In3Al2Ga2P2As5 (Cm)

In3Al2Ga2P2As5 was built from In3Al4P2As5 (Cm; itself made from AlAs by substitution) by replacing 50% of the Al by Ga in an ordered pattern.

How was it computed?
Structure relaxed by HSE06 in our DFT code. Relaxed separately: r2SCAN (our DFT code) and the machine-learned potential MACE-MPA-0.

Computing times, on virtual CPUs of a shared AMD EPYC server
Method | k-points | One run
HSE06 (our DFT code) | 4×4×2 | 2.1 min on 2 CPUs
r2SCAN (our DFT code) | 6×6×3 | 3.5 min on 1 CPU
r2SCAN+D3(BJ)-ATM (our DFT code) | 6×6×3 | 2.1 min on 1 CPU
DD-RSH-CAM (our DFT code) | 4×4×2 | 1.9 min on 2 CPUs
MACE-MPA-0 | n/a | under 1 s on 1 CPU
One run is the wall time to compute the 14-atom cell from scratch, at fixed geometry with those k-points, plus any analysis of its bands, orbitals and charges, which differs between methods. One run of DD-RSH-CAM (our DFT code) leaves out the run for its permittivity. Semilocal runs correct the energies, forces and stresses of HSE06 (our DFT code) for a coarse k-mesh, and a single run's time leaves them out.

The formation energy's elemental references include orthorhombic P. The HSE06 k-mesh is coarse, which can put its gap about 0.05 eV off.

Where are the atoms?
The crystal is monoclinic (Cm). Its primitive cell in extended XYZ format, in Å:
14
Lattice="0 -4.101 0 -8.9548 2.0505 0.0037 3.7742 0 -9.3094" pbc="T T T"
Al -8.896 -2.051 -0.049
Al -1.886 0 -7.915
Ga -3.281 -2.051 -1.289
Ga -4.254 -2.051 -5.383
P -0.111 0 -6.355
P -8.018 -2.051 -2.244
As 2.465 -2.051 -9.115
As -2.527 -2.051 -3.628
As -4.605 0 -0.838
As -3.282 -2.051 -7.672
As -5.598 0 -5.041
In 1.349 -2.051 -6.734
In -0.961 0 -3.951
In -6.558 0 -2.593

What does the calculation predict?
Property | HSE06 | r2SCAN | MACE-MPA-0
Band gap (eV) | 1.45 | 1.12 | n/a
Formation energy (eV/atom) | −0.459 | −0.473 | −0.342
Volume per atom (Å³) | 24.42 | 24.36 | 25.16
Bulk modulus (GPa) | 70 | 69 | 65

In HSE06 the gap is direct. LDA in the program GPAW disagrees on the band gap, giving 0.45 eV. Local-orbital LDA in the program CP2K disagrees on the band gap, giving 0.61 eV. The tight-binding model GFN1-xTB has no result, as it failed a test of convergence.

What is known of its stability?
At 0 K, PBEsol in our DFT code finds no imaginary vibration at the zone centre.